Relaxed structures: Mg3CdO4

Hydrostatic pressure was applied to Mg3CdO4. The atoms and the lattice relaxed at each pressure.

Mg3CdO4 (Pm-3m), at 1.5 GPa, relaxed in PBEsol (VASP):
{"group": "Pm-3m", "cell": {"a": 4.382}, "sites": [["Cd", "1a", 0, 0, 0], ["Mg", "3c", 0, 0.5, 0.5], ["O", "1b", 0.5, 0.5, 0.5], ["O", "3d", 0, 0, 0.5]]}

Mg3CdO4 (Pm-3m), at 3 GPa, relaxed in PBEsol (VASP):
{"group": "Pm-3m", "cell": {"a": 4.368}, "sites": [["Cd", "1a", 0, 0, 0], ["Mg", "3c", 0, 0.5, 0.5], ["O", "1b", 0.5, 0.5, 0.5], ["O", "3d", 0, 0, 0.5]]}

Mg3CdO4 (Pm-3m), at 4.5 GPa, relaxed in PBEsol (VASP):
{"group": "Pm-3m", "cell": {"a": 4.355}, "sites": [["Cd", "1a", 0, 0, 0], ["Mg", "3c", 0, 0.5, 0.5], ["O", "1b", 0.5, 0.5, 0.5], ["O", "3d", 0, 0, 0.5]]}

Mg3CdO4 (Pm-3m), at 6 GPa, relaxed in PBEsol (VASP):
{"group": "Pm-3m", "cell": {"a": 4.343}, "sites": [["Cd", "1a", 0, 0, 0], ["Mg", "3c", 0, 0.5, 0.5], ["O", "1b", 0.5, 0.5, 0.5], ["O", "3d", 0, 0, 0.5]]}
